Trigonal Ta2TiWC2N2 from first principles

This crystal was derived from TaMoCN (P3m1; itself made from TaN by substitution) by replacing Mo by Ti, then making a 1 + 1 superlattice of Ti and W (0001) planes.

How was it computed?
PBE: plane-wave DFT (VASP), gave the structure
PET-OMat-S: machine-learned potential, relaxed for itself

Computing times, on virtual CPUs of a shared server
Method | k-points | One run
PBE (VASP) | 14×14×4 | 3.5 min on 1 CPU
r2SCAN (VASP) | 14×14×4 | 5.3 min on 2 CPUs
PET-OMat-S | n/a | under 1 s on 1 CPU
One run is the wall time to compute the 8-atom cell from scratch, at fixed geometry with those k-points, plus any analysis of its bands, orbitals and charges, which differs between methods.

The density of states is a broadened average over interpolated bands, and can be 20% or more from the value at the Fermi level itself. The formation energy's elemental references include diamond-cubic C.

What does the calculation predict?
Formation energy (eV/atom): PBE gives −0.586, PET-OMat-S gives −0.589
Volume per atom (Å³): PBE gives 10.86, PET-OMat-S gives 10.89
Bulk modulus (GPa): PET-OMat-S gives 290
Density of states within 0.4 eV of E_F (states/eV per atom): PBE gives 0.40

It has no band gap in PBE, and the states at the Fermi level are mainly Ti d and Ta d.

What is known of its stability?
At 0 K, PET-OMat-S finds it unstable, with imaginary vibration in a supercell of 32 atoms (down to 73i cm⁻¹).

Where are the atoms?
The crystal is trigonal, P3m1 (No. 156), with a = 2.983 Å, c = 11.277 Å. Its sites are C 1a (0, 0, 0.3737), 1a (0, 0, 0.8686); N 1b (1/3, 2/3, 0.1233), 1b (1/3, 2/3, 0.6325); W 1c (2/3, 1/3, 0.2523); Ti 1c (2/3, 1/3, 0.7511); Ta 1c (2/3, 1/3, 0.5055), 1c (2/3, 1/3, 0.9929).